Relaxed structures: TeSe2

In TeSe2, every Te atom was replaced by Sn or W. Each began in the structure of TeSe2, and the atoms and the lattice relaxed within its symmetry.

TeSe2 (R-3m), relaxed in r2SCAN+D3(BJ) (VASP):
{"group": "R-3m", "cell": {"a": 3.938, "c": 36.886}, "sites": [["Se", "6c", 0, 0, 0.1216], ["Se", "6c", 0, 0, 0.2882], ["Te", "3a", 0, 0, 0], ["Te", "3b", 0, 0, 0.5]]}

TeSe2 (R-3m), relaxed in rev-vdW-DF2 (VASP):
{"group": "R-3m", "cell": {"a": 3.968, "c": 36.15}, "sites": [["Se", "6c", 0, 0, 0.1199], ["Se", "6c", 0, 0, 0.2865], ["Te", "3a", 0, 0, 0], ["Te", "3b", 0, 0, 0.5]]}

SnSe2 (R-3m), relaxed in r2SCAN+D3(BJ) (VASP):
{"group": "R-3m", "cell": {"a": 3.826, "c": 37.31}, "sites": [["Se", "6c", 0, 0, 0.1244], ["Se", "6c", 0, 0, 0.2911], ["Sn", "3a", 0, 0, 0], ["Sn", "3b", 0, 0, 0.5]]}

WSe2 (R-3m), unstable to distortion according to a learned potential, relaxed in r2SCAN+D3(BJ) (VASP):
{"group": "R-3m", "cell": {"a": 3.315, "c": 38.447}, "sites": [["Se", "6c", 0, 0, 0.1231], ["Se", "6c", 0, 0, 0.2898], ["W", "3a", 0, 0, 0], ["W", "3b", 0, 0, 0.5]]}
